Relaxed structures: TaMoSSe3

In TaMoSSe3, one S atom in 4 was replaced by Cl or Sb. All runs used one cell of 24 atoms, in which the atoms and the lattice relaxed.

Cl substituting for S in TaMoSSe3 (P3m1), 1 in 4, relaxed in PBE+D3(BJ) (VASP):
{"group": "P3m1", "cell": {"a": 6.636, "c": 12.576}, "sites": [["Cl", "1c", "2/3", "1/3", 0.8815], ["Mo", "1c", "2/3", "1/3", 0.248], ["Mo", "3d", 0.1667, 0.3333, 0.2483], ["S", "3d", 0.1647, 0.3294, 0.8804], ["Se", "1a", 0, 0, 0.1162], ["Se", "1a", 0, 0, 0.3801], ["Se", "1c", "2/3", "1/3", 0.627], ["Se", "3d", 0.0007, 0.5003, 0.1163], ["Se", "3d", 0.1666, 0.3332, 0.6161], ["Se", "3d", 0.5003, 0.0006, 0.3803], ["Ta", "1a", 0, 0, 0.7551], ["Ta", "3d", 0.0188, 0.5094, 0.7559]]}

Sb substituting for S in TaMoSSe3 (P3m1), 1 in 4, relaxed in PBE+D3(BJ) (VASP):
{"group": "P3m1", "cell": {"a": 6.617, "c": 12.796}, "sites": [["Mo", "1c", "2/3", "1/3", 0.2502], ["Mo", "3d", 0.1661, 0.3321, 0.2506], ["S", "3d", 0.167, 0.334, 0.8727], ["Sb", "1c", "2/3", "1/3", 0.9164], ["Se", "1a", 0, 0, 0.1192], ["Se", "1a", 0, 0, 0.3809], ["Se", "1c", "2/3", "1/3", 0.6133], ["Se", "3d", 0.0011, 0.5006, 0.1206], ["Se", "3d", 0.1673, 0.3345, 0.6152], ["Se", "3d", 0.5002, 0.0003, 0.3806], ["Ta", "1a", 0, 0, 0.7545], ["Ta", "3d", 0.5022, 0.0043, 0.7488]]}
